Relaxed structures: Ca2PbSnF8

In Ca2PbSnF8, every Pb atom was replaced by Sr or Cd. Each began in the structure of Ca2PbSnF8, and the atoms and the lattice relaxed within its symmetry.

Ca2PbSnF8 (P4mm), unstable to distortion according to a learned potential, relaxed in PBE+D3 (CP2K):
{"group": "P4mm", "cell": {"a": 4.414, "c": 9.975}, "sites": [["Ca", "1a", 0, 0, 0.5864], ["Ca", "1b", 0.5, 0.5, 0.4], ["F", "1a", 0, 0, 0.3557], ["F", "1b", 0.5, 0.5, 0.6502], ["F", "2c", 0, 0.5, 0.2083], ["F", "2c", 0, 0.5, 0.5007], ["F", "2c", 0, 0.5, 0.8006], ["Pb", "1a", 0, 0, 0.1285], ["Sn", "1b", 0.5, 0.5, 0.8599]]}

Ca2SrSnF8 (P4mm), unstable to distortion according to a learned potential, relaxed in PBE+D3(BJ) (GPAW):
{"group": "P4mm", "cell": {"a": 4.403, "c": 9.564}, "sites": [["Ca", "1a", 0, 0, 0.576], ["Ca", "1b", 0.5, 0.5, 0.3767], ["F", "1a", 0, 0, 0.3514], ["F", "1b", 0.5, 0.5, 0.6676], ["F", "2c", 0, 0.5, 0.1878], ["F", "2c", 0, 0.5, 0.5003], ["F", "2c", 0, 0.5, 0.8329], ["Sn", "1b", 0.5, 0.5, 0.8789], ["Sr", "1a", 0, 0, 0.1074]]}

Ca2SrSnF8 (P4mm), unstable to distortion according to a learned potential, relaxed in PBE+D3 (CP2K):
{"group": "P4mm", "cell": {"a": 4.48, "c": 9.569}, "sites": [["Ca", "1a", 0, 0, 0.5773], ["Ca", "1b", 0.5, 0.5, 0.3844], ["F", "1a", 0, 0, 0.353], ["F", "1b", 0.5, 0.5, 0.6619], ["F", "2c", 0, 0.5, 0.1842], ["F", "2c", 0, 0.5, 0.5003], ["F", "2c", 0, 0.5, 0.8338], ["Sn", "1b", 0.5, 0.5, 0.8779], ["Sr", "1a", 0, 0, 0.109]]}

Ca2CdSnF8 (P4mm), unstable to distortion according to a learned potential, relaxed in PBE+D3(BJ) (GPAW):
{"group": "P4mm", "cell": {"a": 4.325, "c": 9.593}, "sites": [["Ca", "1a", 0, 0, 0.6049], ["Ca", "1b", 0.5, 0.5, 0.4105], ["Cd", "1a", 0, 0, 0.1372], ["F", "1a", 0, 0, 0.3631], ["F", "1b", 0.5, 0.5, 0.6612], ["F", "2c", 0, 0.5, 0.156], ["F", "2c", 0, 0.5, 0.5062], ["F", "2c", 0, 0.5, 0.8092], ["Sn", "1b", 0.5, 0.5, 0.8803]]}

Ca2CdSnF8 (P4mm), held on the lattice of Ca2PbSnF8, relaxed in PBE+D3(BJ) (GPAW):
{"group": "P4mm", "cell": {"a": 4.334, "c": 9.848}, "sites": [["Ca", "1a", 0, 0, 0.6065], ["Ca", "1b", 0.5, 0.5, 0.4187], ["Cd", "1a", 0, 0, 0.1462], ["F", "1a", 0, 0, 0.367], ["F", "1b", 0.5, 0.5, 0.6591], ["F", "2c", 0, 0.5, 0.1532], ["F", "2c", 0, 0.5, 0.5082], ["F", "2c", 0, 0.5, 0.8028], ["Sn", "1b", 0.5, 0.5, 0.8741]]}

Ca2CdSnF8 (P4mm), held on the lattice of Ca2PbSnF8, relaxed in PBE+D3 (CP2K):
{"group": "P4mm", "cell": {"a": 4.413, "c": 9.976}, "sites": [["Ca", "1a", 0, 0, 0.6117], ["Ca", "1b", 0.5, 0.5, 0.43], ["Cd", "1a", 0, 0, 0.1496], ["F", "1a", 0, 0, 0.3683], ["F", "1b", 0.5, 0.5, 0.659], ["F", "2c", 0, 0.5, 0.1391], ["F", "2c", 0, 0.5, 0.51], ["F", "2c", 0, 0.5, 0.8024], ["Sn", "1b", 0.5, 0.5, 0.8783]]}
